KNaCu2Te2 (P-3m1)

This crystal was modelled from KNaAg2Te2 (P-3m1) by replacing Ag by Cu.

Method
r2SCAN: meta-GGA DFT (VASP), gave the structure
HSE06: hybrid DFT (VASP), at the r2SCAN geometry

Computing times, on virtual CPUs of a shared AMD EPYC server
Method | k-points | One run
r2SCAN (VASP) | 7×7×3 | not given
r2SCAN (GPAW) | 7×7×3 | 68 s on 2 CPUs
r2SCAN+rVV10 (VASP) | 7×7×3 | not given
HLE17 (VASP) | 7×7×3 | not given
r2SCANh (VASP) | 4×4×2 | not given
HSE06 (VASP) | 4×4×2 | not given
One run is the wall time to compute the 6-atom cell from scratch, at fixed geometry with those k-points, plus any analysis of its bands, orbitals and charges, which differs between methods.

Spin-orbit coupling is left out of the properties listed below, though the crystal holds Te. For the thermal conductivity, force constants were fitted to randomly displaced supercells, with k-meshes of their own, for the phonons' Boltzmann equation with three-phonon, four-phonon and isotope scattering. The crystal is perfect, ordered and at its 0 K volume, and conduction and scattering by electrons are left out. With r2SCAN or PBEsol, half of about 90 measured crystals came within a fifth and nine in ten within a factor of 2, not counting the softest and most anharmonic, for which no value is given. Heat that tunnels between modes is added, by Wigner's formula. Where no program gave Born charges under r2SCAN, PBEsol's were used, which in eleven tests changed a value by up to 4%. A random alloy can conduct several times less than an ordered one, and tens of times less if its masses differ widely.

Structure
The crystal is trigonal (P-3m1). Its primitive cell in extended XYZ format, in Å:
6
Lattice="4.4142 0 0 -2.2071 3.8228 0 0 0 9.277" pbc="T T T"
Na 0 0 4.638
K 0 0 0
Cu 0 2.549 2.6
Cu 2.207 1.274 6.677
Te 0 2.549 6.761
Te 2.207 1.274 2.516

Properties
Property | Method and value
Band gap (eV) | r2SCAN gives 1.11, HSE06 gives 1.66
Formation energy (eV/atom) | r2SCAN gives −0.663
Volume per atom (Å³) | r2SCAN gives 26.09
Mean lattice thermal conductivity at 300 K (W/(m K)) | r2SCAN gives 2.36

In r2SCAN the gap is direct; the valence edge is mainly Cu d and Te p; the conduction edge is mainly Te s and Cu s. PBEsol in the program VASP disagrees on the band gap, giving 0.65 eV.

Stability
At 0 K, PBEsol in the program VASP finds no imaginary vibration at the zone centre.